Crystal record: CHf2O6 (C222)

This crystal was built from GeSi2O6 (C222; itself made from SiO2 by substitution) by replacing Si by Hf, then replacing Ge by C.

Method
Structure relaxed by PBEsol in the program VASP. Also run on that structure: the hybrid HSE06@PBE (GPAW) and mBJ (VASP). Relaxed separately: the machine-learned potential MACE-MPA-0.

Computing times, on virtual CPUs of a shared server
Method | k-points | One run
PBEsol (VASP) | 5×5×4 | not given
mBJ (VASP) | 5×5×4 | not given
HSE06@PBE (GPAW) | 3×3×2 | 2 min on 2 CPUs
MACE-MPA-0 | n/a | under 1 s on 1 CPU
One run is the wall time to compute the 9-atom cell from scratch, at fixed geometry with those k-points, plus any analysis of its bands, orbitals and charges, which differs between methods.

The formation energy's elemental references include diamond-cubic C. In mBJ, the conduction edge lies off the points of symmetry and was only roughly located, which at times puts the electron mass 10% or more off.

Structure
data_CHf2O6
_symmetry_space_group_name_H-M 'C222'
_symmetry_Int_Tables_number 21
_cell_length_a 5.762
_cell_length_b 9.02
_cell_length_c 6.056
_cell_angle_alpha 90
_cell_angle_beta 90
_cell_angle_gamma 90
loop_
_atom_site_label
_atom_site_fract_x
_atom_site_fract_y
_atom_site_fract_z
O1 0 0.188 0.5
O2 0.3604 0.0878 0.1318
Hf1 0.25 0.25 0.3095
C1 0 0.5 0

Hf has 4 O at 1.92 to 1.93 Å; C has 4 O at 1.38 Å.

Properties
Property | Method and value
Band gap (eV) | PBEsol gives 4.39, HSE06@PBE gives 6.07, mBJ gives 6.65
Formation energy (eV/atom) | PBEsol gives −2.554, MACE-MPA-0 gives −2.585
Volume per atom (Å³) | PBEsol gives 17.49, MACE-MPA-0 gives 17.63
Harmonic-mean electron mass (m_e) | PBEsol gives 0.589, mBJ gives 1.570
Long-wavelength refractive index | PBEsol gives 1.71
Highest TO phonon at Γ (cm⁻¹) | PBEsol gives 1134, MACE-MPA-0 gives 995

In PBEsol the gap is indirect; the valence edge is mainly O p; the conduction edge is mainly O s and Hf s.

Stability
At 0 K, PBEsol finds it unstable, with imaginary vibration at the zone centre (down to 46i cm⁻¹).